Relaxed structures: La3AlN

In La3AlN, a fraction x of the La atoms was replaced by Y. Every composition used one cell of 5 atoms with 3 of these sites, and the atoms and the lattice relaxed.

La3AlN (Pm-3m), relaxed in LDA (VASP):
{"group": "Pm-3m", "cell": {"a": 4.989}, "sites": [["Al", "1a", 0, 0, 0], ["La", "3c", 0, 0.5, 0.5], ["N", "1b", 0.5, 0.5, 0.5]]}

La3AlN (Pm-3m), relaxed in vdW-DF-cx (SIESTA):
{"group": "Pm-3m", "cell": {"a": 5.07}, "sites": [["Al", "1a", 0, 0, 0], ["La", "3c", 0, 0.5, 0.5], ["N", "1b", 0.5, 0.5, 0.5]]}

La2YAlN (P4/mmm), relaxed in LDA (VASP):
{"group": "P4/mmm", "cell": {"a": 4.996, "c": 4.711}, "sites": [["Al", "1a", 0, 0, 0], ["La", "2e", 0, 0.5, 0.5], ["N", "1d", 0.5, 0.5, 0.5], ["Y", "1c", 0.5, 0.5, 0]]}

La2YAlN (P4/mmm), relaxed in r2SCAN (VASP):
{"group": "P4/mmm", "cell": {"a": 5.094, "c": 4.813}, "sites": [["Al", "1a", 0, 0, 0], ["La", "2e", 0, 0.5, 0.5], ["N", "1d", 0.5, 0.5, 0.5], ["Y", "1c", 0.5, 0.5, 0]]}

La2YAlN (P4/mmm), relaxed in vdW-DF-cx (SIESTA):
{"group": "P4/mmm", "cell": {"a": 5.081, "c": 4.766}, "sites": [["Al", "1a", 0, 0, 0], ["La", "2e", 0, 0.5, 0.5], ["N", "1d", 0.5, 0.5, 0.5], ["Y", "1c", 0.5, 0.5, 0]]}

LaY2AlN (P4/mmm), relaxed in r2SCAN (VASP):
{"group": "P4/mmm", "cell": {"a": 4.816, "c": 5.041}, "sites": [["Al", "1a", 0, 0, 0], ["La", "1c", 0.5, 0.5, 0], ["N", "1d", 0.5, 0.5, 0.5], ["Y", "2e", 0, 0.5, 0.5]]}

Y3AlN (Pm-3m), relaxed in vdW-DF-cx (SIESTA):
{"group": "Pm-3m", "cell": {"a": 4.747}, "sites": [["Al", "1a", 0, 0, 0], ["N", "1b", 0.5, 0.5, 0.5], ["Y", "3c", 0, 0.5, 0.5]]}
